Relaxed structures: Sr3Co2O5Cl2

A uniaxial stress strained Sr3Co2O5Cl2 along [110]. Positive strain is tensile. The atoms and the rest of the lattice relaxed, so that the only stress is the imposed one.

Sr3Co2O5Cl2 (I4/mmm), spin-polarized, unstable to distortion according to a learned potential, relaxed in PBE+D3(BJ) (VASP):
{"group": "I4/mmm", "cell": {"a": 3.838, "c": 24.11}, "sites": [["Cl", "4e", 0, 0, 0.2951], ["Co", "4e", 0, 0, 0.4238], ["O", "2b", 0, 0, 0.5], ["O", "8g", 0, 0.5, 0.0867], ["Sr", "2a", 0, 0, 0], ["Sr", "4e", 0, 0, 0.1549]]}

Sr3Co2O5Cl2 (I4/mmm), -1.5% uniaxial strain along [110], spin-polarized, relaxed in PBE+D3(BJ) (VASP):
{"group": "Fmmm", "cell": {"a": 5.346, "b": 5.431, "c": 24.337}, "sites": [["Cl", "8i", 0, 0, 0.2951], ["Co", "8i", 0, 0, 0.4241], ["O", "4b", 0, 0, 0.5], ["O", "16j", 0.25, 0.25, 0.0865], ["Sr", "4a", 0, 0, 0], ["Sr", "8i", 0, 0, 0.1545]]}

Sr3Co2O5Cl2 (I4/mmm), -0.75% uniaxial strain along [110], spin-polarized, relaxed in PBE+D3(BJ) (VASP):
{"group": "Fmmm", "cell": {"a": 5.387, "b": 5.429, "c": 24.215}, "sites": [["Cl", "8i", 0, 0, 0.2049], ["Co", "8i", 0, 0, 0.0761], ["O", "4a", 0, 0, 0], ["O", "16j", 0.25, 0.25, 0.0866], ["Sr", "4b", 0, 0, 0.5], ["Sr", "8i", 0, 0, 0.3453]]}

Sr3Co2O5Cl2 (I4/mmm), +0.75% uniaxial strain along [110], spin-polarized, relaxed in PBE+D3(BJ) (VASP):
{"group": "Fmmm", "cell": {"a": 5.428, "b": 5.468, "c": 23.999}, "sites": [["Cl", "8i", 0, 0, 0.2951], ["Co", "8i", 0, 0, 0.4236], ["O", "4b", 0, 0, 0.5], ["O", "16j", 0.25, 0.25, 0.0867], ["Sr", "4a", 0, 0, 0], ["Sr", "8i", 0, 0, 0.1551]]}

Sr3Co2O5Cl2 (I4/mmm), +1.5% uniaxial strain along [110], spin-polarized, relaxed in PBE+D3(BJ) (VASP):
{"group": "Fmmm", "cell": {"a": 5.453, "b": 5.509, "c": 23.81}, "sites": [["Cl", "8i", 0, 0, 0.295], ["Co", "8i", 0, 0, 0.4231], ["O", "4b", 0, 0, 0.5], ["O", "16j", 0.25, 0.25, 0.0866], ["Sr", "4a", 0, 0, 0], ["Sr", "8i", 0, 0, 0.1552]]}

Sr3Co2O5Cl2 (I4/mmm), +1.5% uniaxial strain along [110], other dimensions held, spin-polarized, relaxed in PBE+D3(BJ) (VASP):
{"group": "Fmmm", "cell": {"a": 5.428, "b": 5.509, "c": 24.108}, "sites": [["Cl", "8i", 0, 0, 0.2958], ["Co", "8i", 0, 0, 0.4239], ["O", "4b", 0, 0, 0.5], ["O", "16j", 0.25, 0.25, 0.0862], ["Sr", "4a", 0, 0, 0], ["Sr", "8i", 0, 0, 0.1543]]}
